Mn2Ni3Cu (P4/mmm)

This crystal was built from Mn2Pd3Cu (P4/mmm) by replacing Pd by Ni.

How was it computed?
PBEsol: plane-wave DFT, gave the structure
HSEsol: hybrid DFT, relaxed for itself
r2SCAN: meta-GGA DFT, relaxed for itself

Computing times, on virtual CPUs of a shared AMD EPYC server
Method | k-points | One run
PBEsol | 9×9×3 | 66 s on 1 CPU
r2SCAN | 9×9×3 | 82 s on 1 CPU
HSEsol | 9×9×3 | 75 s on 16 CPUs
PBEsol+DMFT (w2dynamics) | 18×18×4 | not given
One run is the wall time to compute the 12-atom cell from scratch, at fixed geometry with those k-points, plus any analysis of its bands, orbitals and charges, which differs between methods. DMFT's k-points and times are for primitive cells, which can have fewer atoms, and one run covers its bands and all the iterations of its loop.

The formation energy's elemental references include antiferromagnetic fcc Mn. HSEsol tends to make a metal's bands too wide and its moments too large, so a GGA is often nearer to measurement. HSEsol is HSE06's screened hybrid on PBEsol in place of PBE. The density of states is a broadened average over interpolated bands, and can be 20% or more from the value at the Fermi level itself. Bulk Mn2Ni3Cu was computed with one antiparallel order, which can lower its symmetry. At its relaxed geometry under PBEsol, the parallel order ends about 275 meV per magnetic atom higher, and no other order was tried. A review of the runs doubts the density of states from HSEsol, as this method may have relaxed the cell to another structure than the given one.

Where are the atoms?
data_Mn2Ni3Cu
_symmetry_space_group_name_H-M 'P4/mmm'
_symmetry_Int_Tables_number 123
_cell_length_a 2.498
_cell_length_b 2.498
_cell_length_c 10.463
_cell_angle_alpha 90
_cell_angle_beta 90
_cell_angle_gamma 90
loop_
_atom_site_label
_atom_site_fract_x
_atom_site_fract_y
_atom_site_fract_z
Mn1 0 0 0.1689
Cu1 0 0 0.5
Ni1 0.5 0.5 0
Ni2 0.5 0.5 0.3328

What does the calculation predict?
Property | PBEsol | HSEsol | r2SCAN
Formation energy (eV/atom) | −0.062 | n/a | −0.127
Volume per atom (Å³) | 10.89 | 11.79 | 11.53
Bulk modulus (GPa) | 187 | n/a | 159
Density of states within 0.4 eV of E_F (states/eV per atom) | 0.98 | 0.25 | 0.80
Shear modulus (GPa) | 96 | n/a | 78

It has no band gap in PBEsol, and the states at the Fermi level are mainly Ni d and Mn d. It has none in HSEsol either. The machine-learned potential PET-OMat-S has no result, as it relaxes the parent to another structure. Dynamical mean-field theory (PBEsol+DMFT in w2dynamics; U = 6 eV and J = 0.76 eV on Mn d; U = 8.5 eV and J = 0.93 eV on Ni d) describes the paramagnet at 600 K. Such results depend on U and J. The paramagnet is a bad metal, in which d electrons of Mn scatter too strongly to form quasiparticles, so it has no mass enhancement. It has unscreened d moments of up to 2.8 μB.

What is known of its stability?
At 0 K, PBEsol finds no imaginary vibration at the zone centre.